Relaxed structures: Au

In pure Au, one Au atom in 27 was replaced by Hf or Ir. All runs used one cell of 27 atoms, in which the atoms and the lattice relaxed.

Au (Fm-3m), relaxed in optPBE-vdW (VASP):
{"group": "Fm-3m", "cell": {"a": 4.179}, "sites": [["Au", "4a", 0, 0, 0]]}

Au (Fm-3m), relaxed in HSEsol (our DFT code):
{"group": "Fm-3m", "cell": {"a": 4.079}, "sites": [["Au", "4a", 0, 0, 0]]}

Hf substituting for Au in Au (Fm-3m), 1 in 27, relaxed in r2SCAN (our DFT code):
{"group": "Fm-3m", "cell": {"a": 12.399}, "sites": [["Au", "24e", 0, 0, 0.3344], ["Au", "32f", 0.1667, 0.1667, 0.3333], ["Au", "48h", 0, 0.1651, 0.1651], ["Hf", "4a", 0, 0, 0]]}

Hf substituting for Au in Au (Fm-3m), 1 in 27, relaxed in PBEsol (our DFT code):
{"group": "Fm-3m", "cell": {"a": 12.276}, "sites": [["Au", "24e", 0, 0, 0.3342], ["Au", "32f", 0.1667, 0.1667, 0.3333], ["Au", "48h", 0, 0.1655, 0.1655], ["Hf", "4a", 0, 0, 0]]}

Hf substituting for Au in Au (Fm-3m), 1 in 27, relaxed in optPBE-vdW (VASP):
{"group": "Fm-3m", "cell": {"a": 12.564}, "sites": [["Au", "24e", 0, 0, 0.3344], ["Au", "32f", 0.1667, 0.1667, 0.3333], ["Au", "48h", 0, 0.1649, 0.1649], ["Hf", "4a", 0, 0, 0]]}

Hf substituting for Au in Au (Fm-3m), 1 in 27, relaxed in r2SCAN+SOC (our DFT code):
{"group": "Fm-3m", "cell": {"a": 12.359}, "sites": [["Au", "24e", 0, 0, 0.3344], ["Au", "32f", 0.1667, 0.1667, 0.3333], ["Au", "48h", 0, 0.1652, 0.1652], ["Hf", "4a", 0, 0, 0]]}

Hf substituting for Au in Au (Fm-3m), 1 in 27, relaxed in HSE06 (our DFT code):
{"group": "Fm-3m", "cell": {"a": 12.406}, "sites": [["Au", "24e", 0, 0, 0.3342], ["Au", "32f", 0.1666, 0.1666, 0.3334], ["Au", "48h", 0, 0.1653, 0.1653], ["Hf", "4a", 0, 0, 0]]}

Hf substituting for Au in Au (Fm-3m), 1 in 27, relaxed in HSEsol (our DFT code):
{"group": "Fm-3m", "cell": {"a": 12.267}, "sites": [["Au", "24e", 0, 0, 0.3341], ["Au", "32f", 0.1666, 0.1666, 0.3334], ["Au", "48h", 0, 0.1655, 0.1655], ["Hf", "4a", 0, 0, 0]]}

Ir substituting for Au in Au (Fm-3m), 1 in 27, relaxed in r2SCAN (our DFT code):
{"group": "Fm-3m", "cell": {"a": 12.339}, "sites": [["Au", "24e", 0, 0, 0.3339], ["Au", "32f", 0.1666, 0.1666, 0.3334], ["Au", "48h", 0, 0.1653, 0.1653], ["Ir", "4a", 0, 0, 0]]}

Ir substituting for Au in Au (Fm-3m), 1 in 27, relaxed in PBEsol (our DFT code):
{"group": "Fm-3m", "cell": {"a": 12.217}, "sites": [["Au", "24e", 0, 0, 0.3337], ["Au", "32f", 0.1667, 0.1667, 0.3333], ["Au", "48h", 0, 0.1655, 0.1655], ["Ir", "4a", 0, 0, 0]]}

Ir substituting for Au in Au (Fm-3m), 1 in 27, relaxed in optPBE-vdW (VASP):
{"group": "Fm-3m", "cell": {"a": 12.508}, "sites": [["Au", "24e", 0, 0, 0.3338], ["Au", "32f", 0.1666, 0.1666, 0.3334], ["Au", "48h", 0, 0.1652, 0.1652], ["Ir", "4a", 0, 0, 0]]}

Ir substituting for Au in Au (Fm-3m), 1 in 27, relaxed in r2SCAN+SOC (our DFT code):
{"group": "Fm-3m", "cell": {"a": 12.3}, "sites": [["Au", "24e", 0, 0, 0.3338], ["Au", "32f", 0.1667, 0.1667, 0.3333], ["Au", "48h", 0, 0.1654, 0.1654], ["Ir", "4a", 0, 0, 0]]}

Ir substituting for Au in Au (Fm-3m), 1 in 27, relaxed in HSE06 (our DFT code):
{"group": "Fm-3m", "cell": {"a": 12.343}, "sites": [["Au", "24e", 0, 0, 0.3338], ["Au", "32f", 0.1666, 0.1666, 0.3334], ["Au", "48h", 0, 0.1651, 0.1651], ["Ir", "4a", 0, 0, 0]]}

Ir substituting for Au in Au (Fm-3m), 1 in 27, relaxed in HSEsol (our DFT code):
{"group": "Fm-3m", "cell": {"a": 12.203}, "sites": [["Au", "24e", 0, 0, 0.3337], ["Au", "32f", 0.1666, 0.1666, 0.3334], ["Au", "48h", 0, 0.1654, 0.1654], ["Ir", "4a", 0, 0, 0]]}
